Computed properties of CaAgPb2 (P4/nmm)

This crystal was built from CaAgBi2 (P4/nmm) by replacing Bi by Pb.

Method
The DFT code relaxed the cell in PBEsol, with the DFT code's soft PAW datasets, plane waves to 420 eV, Gaussian smearing of 0.1 eV. A copy was also relaxed with the hybrid HSE06 and the machine-learned potential PET-MAD-S 1.6.

Computing times, on virtual CPUs of a shared AMD EPYC server
Method | k-points | One run
PBEsol | 9×9×4 | 42 s on 1 CPU
r2SCAN | 9×9×4 | 43 s on 1 CPU
HSE12 | 7×7×3 | 45 s on 6 CPUs
HSE06 | 7×7×3 | 39 s on 6 CPUs
PET-MAD-S 1.6 | n/a | under 1 s on 1 CPU
One run is the wall time to compute the 8-atom cell from scratch, at fixed geometry with those k-points, plus any analysis of its bands, orbitals and charges, which differs between methods.

HSE06 tends to make a metal's bands too wide and its moments too large, so a GGA is often nearer to measurement. The density of states is a broadened average over interpolated bands, and can be 20% or more from the value at the Fermi level itself.

Structure
The crystal is tetragonal (P4/nmm). Its primitive cell in fractional coordinates:
a, b, c = 4.675, 4.675, 9.404 Å; α, β, γ = 90°, 90°, 90°
Ca 0.5 0 0.2245
Ca 0 0.5 0.7755
Ag 0 0 0
Ag 0.5 0.5 0
Pb 0 0 0.5
Pb 0.5 0.5 0.5
Pb 0.5 0 0.8035
Pb 0 0.5 0.1965

Stability
At 0 K, PBEsol finds no imaginary vibration at the zone centre, though PET-MAD-S 1.6 finds a vibration that is very soft or unstable.

Properties
Formation energy (eV/atom): PBEsol gives −0.292, HSE06 gives −0.280, PET-MAD-S 1.6 gives −0.317
Volume per atom (Å³): PBEsol gives 25.69, HSE06 gives 26.96, PET-MAD-S 1.6 gives 26.71
Bulk modulus (GPa): PBEsol gives 47, HSE06 gives 42, PET-MAD-S 1.6 gives 41
Density of states at E_F (states/eV per atom): PBEsol gives 0.55, HSE06 gives 0.43
Shear modulus (GPa): PBEsol gives 15, HSE06 gives 11, PET-MAD-S 1.6 gives 14
Debye temperature from elasticity (K): PBEsol gives 148, HSE06 gives 126, PET-MAD-S 1.6 gives 140

It has no band gap in PBEsol. It has none in HSE12 or HSE06 either. With 11×11×5 k-points in place of 9×9×4, PBEsol gives a density of states at E_F of 0.50 states/eV per atom.